Relaxed structures: PtPd4Bi

The outermost plane of Pd on both faces of a (010) film of PtPd4Bi was replaced by Ni, Zn or Au. The film has 12 atoms in its cell. They relaxed, at the in-plane lattice that an earlier step gave it.

A (010) film of PtPd4Bi, about 8 Å thick (on the ordered crystal's own axes), relaxed in PBEsol:
12
Lattice="4.8602 0.0044 0 -1.535 4.6506 0 0 0 20.1935" pbc="T T F"
Pd 0 0 6.663
Pd 1.663 2.327 6.674
Bi 2.43 0.002 7.916
Pt -0.768 2.325 7.962
Pd 0 0 9.446
Pd 1.663 2.327 9.431
Pd -0.768 2.325 10.748
Pd 2.43 0.002 10.762
Pt 0 0 12.231
Bi 1.663 2.327 12.278
Pd 2.43 0.002 13.519
Pd -0.768 2.325 13.53

A (010) film of PtPd4Bi, about 8 Å thick (on the ordered crystal's own axes), with Ni for the outermost Pd, spin-polarized, relaxed in PBEsol:
12
Lattice="4.8602 0.0044 0 -1.535 4.6506 0 0 0 19.8669" pbc="T T F"
Ni 0 0 6.807
Ni 1.663 2.327 6.803
Bi 2.43 0.002 7.715
Pt -0.768 2.325 7.697
Pd 0 0 9.326
Pd 1.663 2.327 9.323
Pd 2.43 0.002 10.544
Pd -0.768 2.325 10.541
Pt 0 0 12.169
Bi 1.663 2.327 12.152
Ni 2.43 0.002 13.064
Ni -0.768 2.325 13.06

A (010) film of PtPd4Bi, about 8 Å thick (on the ordered crystal's own axes), with Zn for the outermost Pd, relaxed in PBEsol:
12
Lattice="4.8602 0.0044 0 -1.535 4.6506 0 0 0 19.8669" pbc="T T F"
Zn 1.663 2.327 6.379
Zn 0 0 6.462
Pt -0.768 2.325 7.254
Bi 2.43 0.002 7.989
Pd 1.663 2.327 9.101
Pd 0 0 9.321
Pd -0.768 2.325 10.546
Pd 2.43 0.002 10.766
Bi 1.663 2.327 11.878
Pt 0 0 12.613
Zn -0.768 2.325 13.405
Zn 2.43 0.002 13.488

A (010) film of PtPd4Bi, about 8 Å thick (on the ordered crystal's own axes), with Au for the outermost Pd, relaxed in PBEsol:
12
Lattice="4.8602 0.0044 0 -1.535 4.6506 0 0 0 19.8669" pbc="T T F"
Au 0 0 6.281
Au 1.663 2.327 6.251
Pt -0.768 2.325 7.661
Bi 2.43 0.002 7.867
Pd 1.663 2.327 9.177
Pd 0 0 9.309
Pd -0.768 2.325 10.558
Pd 2.43 0.002 10.69
Bi 1.663 2.327 12
Pt 0 0 12.206
Au 2.43 0.002 13.616
Au -0.768 2.325 13.586
